Relaxed structures: Zr3RhN

The outermost plane of Zr on both faces of a (110) film of Zr3RhN was replaced by Ti, Sn or Hf. The film has 30 atoms in its cell. They relaxed, at the in-plane lattice that an earlier step gave it.

A (110) film of Zr3RhN, about 9 Å thick (on the ordered crystal's own axes), relaxed in PBEsol:
30
Lattice="8.8276 0 0 0 5.943 0 0 0 21.5656" pbc="T T F"
Zr 4.747 4.953 6.651
Zr 8.494 4.953 6.651
Rh 2.207 3.912 7.135
Zr 6.621 1.405 7.506
N 4.456 0.777 7.662
N 8.786 0.777 7.662
Zr 2.207 0.433 7.825
Rh 6.621 4.016 8.141
Zr 0.457 2.686 8.805
Zr 3.957 2.686 8.805
Zr 4.954 5.799 9.708
Zr 8.288 5.799 9.708
Rh 2.207 4.553 9.897
Zr 6.621 2.433 10.576
N 0 1.778 10.783
N 4.414 1.778 10.783
Zr 2.207 1.123 10.99
Rh 6.621 4.945 11.668
Zr 0.54 3.7 11.857
Zr 3.874 3.7 11.857
Zr 4.87 0.87 12.761
Zr 8.371 0.87 12.761
Rh 2.207 5.483 13.424
Zr 6.621 3.123 13.741
N 0.042 2.778 13.903
N 4.372 2.778 13.903
Zr 2.207 2.15 14.059
Rh 6.621 5.587 14.431
Zr 0.334 4.545 14.914
Zr 4.08 4.545 14.914

A (110) film of Zr3RhN, about 9 Å thick (on the ordered crystal's own axes), with Ti for the outermost Zr, relaxed in PBEsol:
30
Lattice="8.8276 0 0 0 5.943 0 0 0 21.264" pbc="T T F"
Ti 4.768 4.968 6.694
Ti 8.473 4.968 6.694
Rh 2.207 3.891 6.941
Zr 6.621 1.352 7.346
N 4.459 0.724 7.536
N 8.782 0.724 7.536
Zr 2.207 0.363 7.666
Rh 6.621 4.009 7.947
Zr 0.447 2.668 8.634
Zr 3.967 2.668 8.634
Zr 4.974 5.787 9.585
Zr 8.268 5.787 9.585
Rh 2.207 4.525 9.697
Zr 6.621 2.466 10.419
N 0 1.778 10.632
N 4.414 1.778 10.632
Zr 2.207 1.09 10.845
Rh 6.621 4.973 11.567
Zr 0.56 3.712 11.679
Zr 3.854 3.712 11.679
Zr 4.86 0.887 12.63
Zr 8.381 0.887 12.63
Rh 2.207 5.489 13.317
Zr 6.621 3.193 13.598
N 0.045 2.831 13.728
N 4.368 2.831 13.728
Zr 2.207 2.203 13.918
Rh 6.621 5.608 14.323
Ti 0.354 4.531 14.57
Ti 4.059 4.531 14.57

A (110) film of Zr3RhN, about 9 Å thick (on the ordered crystal's own axes), with Sn for the outermost Zr, relaxed in PBEsol:
30
Lattice="8.8276 0 0 0 5.943 0 0 0 21.264" pbc="T T F"
Sn 4.808 4.824 6.433
Sn 8.433 4.824 6.433
Rh 2.207 3.987 6.995
Zr 6.621 1.335 7.325
Zr 2.207 0.396 7.642
N 4.422 0.909 7.593
N 8.819 0.909 7.593
Rh 6.621 3.951 8.295
Zr 0.446 2.73 8.641
Zr 3.967 2.73 8.641
Zr 4.922 5.816 9.509
Zr 8.319 5.816 9.509
Rh 2.207 4.562 9.816
Zr 6.621 2.381 10.446
N 0 1.778 10.632
N 4.414 1.778 10.632
Zr 2.207 1.174 10.818
Rh 6.621 4.936 11.448
Zr 0.508 3.683 11.755
Zr 3.906 3.683 11.755
Zr 4.86 0.825 12.623
Zr 8.381 0.825 12.623
Rh 2.207 5.547 12.969
Zr 6.621 3.159 13.622
N 0.009 2.646 13.671
N 4.405 2.646 13.671
Zr 2.207 2.221 13.939
Rh 6.621 5.511 14.269
Sn 0.394 4.675 14.831
Sn 4.019 4.675 14.831

A (110) film of Zr3RhN, about 9 Å thick (on the ordered crystal's own axes), with Hf for the outermost Zr, relaxed in PBEsol:
30
Lattice="8.8276 0 0 0 5.943 0 0 0 21.264" pbc="T T F"
Hf 4.745 4.939 6.527
Hf 8.497 4.939 6.527
Rh 2.207 3.908 6.953
Zr 6.621 1.394 7.351
N 4.457 0.76 7.5
N 8.784 0.76 7.5
Zr 2.207 0.411 7.673
Rh 6.621 4.004 7.982
Zr 0.456 2.678 8.652
Zr 3.957 2.678 8.652
Zr 4.961 5.798 9.566
Zr 8.28 5.798 9.566
Rh 2.207 4.537 9.733
Zr 6.621 2.44 10.424
N 0 1.778 10.632
N 4.414 1.778 10.632
Zr 2.207 1.116 10.84
Rh 6.621 4.962 11.531
Zr 0.548 3.701 11.698
Zr 3.866 3.701 11.698
Zr 4.87 0.878 12.612
Zr 8.371 0.878 12.612
Rh 2.207 5.495 13.282
Zr 6.621 3.144 13.591
N 0.044 2.795 13.764
N 4.37 2.795 13.764
Zr 2.207 2.161 13.913
Rh 6.621 5.59 14.311
Hf 0.331 4.56 14.737
Hf 4.083 4.56 14.737
